Trigonal Ba4AlGa3Si4H4 from first principles

Ba4AlGa3Si4H4 was modelled from SrAlSiH (P3m1) by replacing 75% of the Al by Ga in an ordered pattern, then replacing Sr by Ba.

Method
The DFT code relaxed the cell in PBEsol, with the DFT code's soft PAW datasets, plane waves to 420 eV, Gaussian smearing of 0.1 eV. That geometry also served for the hybrid HSE06. A copy was also relaxed with the machine-learned potential MACE-MPA-0.

Computing times, on virtual CPUs of a shared Intel Xeon (Granite Rapids) server
Method | k-points | One run
PBEsol | 7×5×5 | 64 s on 1 CPU
HSE06 | 4×3×3 | 5.9 min on 2 CPUs
MACE-MPA-0 | n/a | under 1 s on 1 CPU
One run is the wall time to compute the 16-atom cell from scratch, at fixed geometry with those k-points, plus any analysis of its bands, orbitals and charges, which differs between methods.

Structure
The crystal is trigonal, P3m1 (No. 156), with a = 8.523 Å, c = 5.085 Å. Its sites are H 1b (1/3, 2/3, 0.115), 3d (0.3327, 0.1663, 0.121); Al 1b (1/3, 2/3, 0.458); Ga 3d (0.3326, 0.1663, 0.463); Si 3d (0.1664, 0.3327, 0.542), 1c (2/3, 1/3, 0.542); Ba 3d (0.5007, 0.0013, 0.000), 1a (0, 0, 0.001). Ba has 3 H at 2.53 to 2.54 Å; Al has 1 H at 1.75 and 3 Si at 2.50 Å; Ga has 1 H at 1.74 and 3 Si at 2.49 to 2.50 Å.

Properties
Method | Band gap (eV) | Formation energy (eV/atom) | Volume per atom (Å³) | Bulk modulus (GPa)
PBEsol | 0.45 | −0.489 | 19.99 | n/a
HSE06 | 0.92 | n/a | n/a | n/a
MACE-MPA-0 | n/a | −0.457 | 20.89 | 49

In PBEsol the gap is indirect; the valence edge is mainly Si p and H s.

Stability
At 0 K, PBEsol finds no imaginary vibration at the zone centre.